Relaxed structures: La3TaO7

In La3TaO7, every O atom was replaced by S or Se. Each began in the structure of La3TaO7, and the atoms and the lattice relaxed within its symmetry.

La3TaO7 (Cmcm), relaxed in r2SCAN (VASP):
{"group": "Cmcm", "cell": {"a": 11.19, "b": 7.577, "c": 7.776}, "sites": [["La", "4a", 0, 0, 0], ["La", "8g", 0.2272, 0.2979, 0.25], ["O", "4c", 0, 0.4367, 0.25], ["O", "8g", 0.1301, 0.0246, 0.25], ["O", "16h", 0.1245, 0.3146, 0.5332], ["Ta", "4b", 0, 0.5, 0]]}

La3TaO7 (Cmcm), relaxed in PBEsol (VASP):
{"group": "Cmcm", "cell": {"a": 11.106, "b": 7.508, "c": 7.74}, "sites": [["La", "4a", 0, 0, 0], ["La", "8g", 0.2267, 0.2984, 0.25], ["O", "4c", 0, 0.4358, 0.25], ["O", "8g", 0.1297, 0.0247, 0.25], ["O", "16h", 0.1251, 0.3128, 0.5336], ["Ta", "4b", 0, 0.5, 0]]}

La3TaS7 (Cmcm), unstable to distortion according to a learned potential, relaxed in PBEsol (VASP):
{"group": "Cmcm", "cell": {"a": 13.476, "b": 8.301, "c": 8.986}, "sites": [["La", "4a", 0, 0, 0], ["La", "8g", 0.2105, 0.3625, 0.25], ["S", "4c", 0, 0.3987, 0.25], ["S", "8g", 0.1257, 0.0562, 0.25], ["S", "16h", 0.1308, 0.3089, 0.5598], ["Ta", "4b", 0, 0.5, 0]]}

La3TaSe7 (Cmcm), unstable to distortion according to a learned potential, relaxed in PBEsol (VASP):
{"group": "Cmcm", "cell": {"a": 14.151, "b": 8.559, "c": 9.361}, "sites": [["La", "4a", 0, 0, 0], ["La", "8g", 0.2073, 0.3772, 0.25], ["Se", "4c", 0, 0.3935, 0.25], ["Se", "8g", 0.1252, 0.0624, 0.25], ["Se", "16h", 0.1324, 0.306, 0.5618], ["Ta", "4b", 0, 0.5, 0]]}
